Orthorhombic TiSnSe4 from first principles

The starting structure is that of SnO2 (P4_2/mnm), with O replaced by Se and half of the Sn replaced by Ti in one ordered arrangement.

The geometry is from r2SCAN (VASP, 450 eV cutoff) under symmetry constraints. Values from PBEsol (VASP) and the machine-learned potential PET-OMat-S follow a separate relaxation.

Computing times, on virtual CPUs of a shared Intel Xeon server
Method | k-points | One run
r2SCAN (VASP) | 6×6×10 | not given
r2SCAN (GPAW) | 6×6×10 | 2.4 min on 8 CPUs
PBEsol (VASP) | 6×6×10 | not given
SCAN (VASP) | 6×6×10 | not given
PET-OMat-S | n/a | under 1 s on 1 CPU
One run is the wall time to compute the 6-atom cell from scratch, at fixed geometry with those k-points, plus any analysis of its bands, orbitals and charges, which differs between methods.

A machine-learned potential finds that this structure, once disturbed, distorts and gains at least 58 meV per atom. The density of states is a broadened average over interpolated bands, and can be 20% or more from the value at the Fermi level itself.

The crystal is orthorhombic (Cmmm). Its primitive cell in extended XYZ format, in Å:
6
Lattice="4.4483 -4.387 0 4.4483 4.387 0 0 0 3.8683" pbc="T T T"
Ti 0 0 0
Se 1.647 0 1.934
Se 7.25 0 1.934
Se 4.448 -1.795 0
Se 4.448 1.795 0
Sn 4.448 0 1.934

Property | Method and value
Formation energy (eV/atom) | r2SCAN gives −0.671, PBEsol gives −0.547, PET-OMat-S gives −0.546
Volume per atom (Å³) | r2SCAN gives 25.16, PBEsol gives 24.63, PET-OMat-S gives 25.80
Density of states at E_F (states/eV per atom) | r2SCAN gives 0.20, PBEsol gives 0.31

It has no band gap in r2SCAN, and the states at the Fermi level are mainly Se p and Ti d.

At 0 K, PET-OMat-S finds it unstable, with imaginary vibration at the zone centre (down to 58i cm⁻¹).